Relaxed structures: MgCd2Hg3S6

One point defect at a time was put into MgCd2Hg3S6: Hg vacancy (site 1 of 2); O interstitial. The perfect cell has 36 atoms. Its lattice was held, and the atoms relaxed.

A neutral Hg vacancy (site 1 of 2) in MgCd2Hg3S6 (Cm), 36-atom cell, spin-polarized, relaxed in r2SCAN:
35
Lattice="4.1543 4.7959 6.752 2.0762 5.9957 -6.752 -8.3052 4.795 6.7505" pbc="T T T"
S 2.124 5.973 -4.185
Cd 0.031 4.776 -3.329
S -2.061 8.396 -0.902
S 0.153 4.702 -0.797
S 2.071 8.402 -0.843
Hg -1.963 3.643 -0.02
Hg -0.002 7.076 -0.033
Hg 2.125 10.801 0.05
S 2.072 3.678 2.502
S -2.131 3.55 2.567
S 0.046 7.167 2.565
S 4.101 7.162 2.563
S -4.152 7.25 2.565
S -2.13 10.765 2.564
S 2.095 10.838 2.612
Cd 0.072 2.442 3.323
Mg 2.072 5.951 3.333
Cd -6.234 5.989 3.404
Cd -2.074 5.98 3.361
Mg -4.154 9.595 3.372
Cd -0.015 9.589 3.353
S 2.09 5.998 5.833
S -4.246 9.528 5.833
S -2.073 5.979 5.928
S -6.234 6.168 5.934
S 0.001 9.571 5.928
S -2.111 13.196 5.911
Hg -4.268 4.846 6.715
Hg -8.214 4.862 6.734
Hg -2.203 8.442 6.744
Hg -4.185 11.852 6.739
Hg -0.006 12.003 6.739
S -2.031 8.358 9.328
Cd -4.23 7.233 10.063
Mg -0.002 7.196 10.11

A neutral Hg vacancy (site 1 of 2) in MgCd2Hg3S6 (Cm), 36-atom cell, spin-polarized, relaxed in PBEsol (doubtful):
35
Lattice="4.1228 4.7595 6.6961 2.0605 5.9502 -6.6961 -8.2436 4.7594 6.6949" pbc="T T T"
S 2.096 5.938 -4.152
Cd 0.032 4.738 -3.298
S -2.045 8.335 -0.872
S 0.148 4.668 -0.784
S 2.063 8.332 -0.833
Hg -1.962 3.604 -0.033
Hg 0.004 7.035 -0.041
Hg 2.091 10.715 0.049
S 2.056 3.632 2.428
S -2.096 3.532 2.537
S 0.039 7.116 2.535
S 4.082 7.116 2.531
S -4.124 7.185 2.544
S -2.101 10.697 2.54
S 2.078 10.742 2.587
Cd 0.085 2.428 3.299
Cd -2.059 5.937 3.33
Mg 2.063 5.89 3.304
Cd -0.014 9.515 3.327
Cd -6.193 5.949 3.387
Mg -4.123 9.529 3.359
S 2.072 5.947 5.806
S -4.248 9.434 5.811
S -2.062 5.939 5.879
S -6.188 6.137 5.894
S -0.001 9.502 5.88
S -2.091 13.096 5.864
Hg -8.142 4.821 6.675
Hg -4.236 4.817 6.665
Hg -2.188 8.384 6.688
Hg -4.134 11.751 6.664
Hg -0.006 11.911 6.688
S -2.031 8.305 9.248
Mg 0 7.146 10.029
Cd -4.21 7.188 9.988

A neutral O interstitial in MgCd2Hg3S6 (Cm), 36-atom cell, relaxed in r2SCAN:
37
Lattice="4.1543 4.7959 6.752 2.0762 5.9957 -6.752 -8.3052 4.795 6.7505" pbc="T T T"
S 2.079 6.023 -4.351
Cd 0.053 4.823 -3.422
Cd 2.019 8.347 -3.348
S -2.009 8.406 -0.967
S 0.002 4.797 -0.867
S 2.098 8.393 -0.819
Hg -2.091 3.623 0.013
Hg 0.014 7.19 0.018
Hg 1.811 3.453 0.292
S -4.117 7.204 2.387
S -2.111 10.768 2.493
S -2.125 3.581 2.564
S 0.055 7.16 2.558
S 4.109 7.181 2.649
S 2.095 10.859 2.567
S 2.043 3.655 2.776
Mg -4.195 9.578 2.983
Cd -2.085 6.018 3.326
Cd -6.169 6.081 3.344
Cd 0.005 9.592 3.276
Mg 2.07 6.037 3.368
O -4.507 9.314 4.802
S 2.026 6.043 5.805
S -0.021 9.553 5.82
S -6.214 6.026 5.886
S -2.06 6.059 5.867
S -2.062 13.168 5.875
S -4.276 9.517 6.33
Hg 4.089 4.821 6.576
Hg 0.087 11.956 6.594
Hg -4.104 4.809 6.683
Hg -0.012 4.809 6.753
Hg -4.101 12.01 6.819
Hg -2.045 8.434 6.893
S -1.997 8.386 9.449
Cd -4.136 7.165 10.087
Mg 0.031 7.191 10.09

A neutral O interstitial in MgCd2Hg3S6 (Cm), 36-atom cell, relaxed in PBEsol:
37
Lattice="4.1228 4.7595 6.6961 2.0605 5.9502 -6.6961 -8.2436 4.7594 6.6949" pbc="T T T"
S 2.054 5.99 -4.321
Cd 0.06 4.793 -3.385
Cd 2 8.288 -3.319
S 0.003 4.759 -0.853
S -2.007 8.342 -0.945
S 2.078 8.325 -0.812
Hg -2.079 3.594 0.003
Hg 0.004 7.135 0.008
Hg 1.802 3.437 0.299
S -4.077 7.138 2.367
S -2.095 3.565 2.536
S 0.047 7.115 2.529
S -2.065 10.704 2.463
S 2.086 10.762 2.542
S 4.099 7.139 2.628
S 2.032 3.613 2.763
Mg -4.149 9.518 2.928
Cd -6.113 6.043 3.327
Cd -2.06 5.974 3.302
Mg 2.059 5.996 3.338
Cd 0.014 9.519 3.256
Cd -2.036 13.065 3.32
O -4.503 9.236 4.742
S -6.173 5.984 5.846
S -2.042 6.007 5.821
S 2.009 5.994 5.771
S -0.026 9.477 5.777
S -2.059 13.064 5.836
S -4.248 9.438 6.268
Hg 4.059 4.779 6.522
Hg 0.067 11.862 6.541
Hg -4.082 4.773 6.618
Hg -0.013 4.765 6.696
Hg -2.036 8.354 6.835
Hg -4.09 11.91 6.774
S -1.993 8.34 9.367
Mg 0.032 7.139 10.002
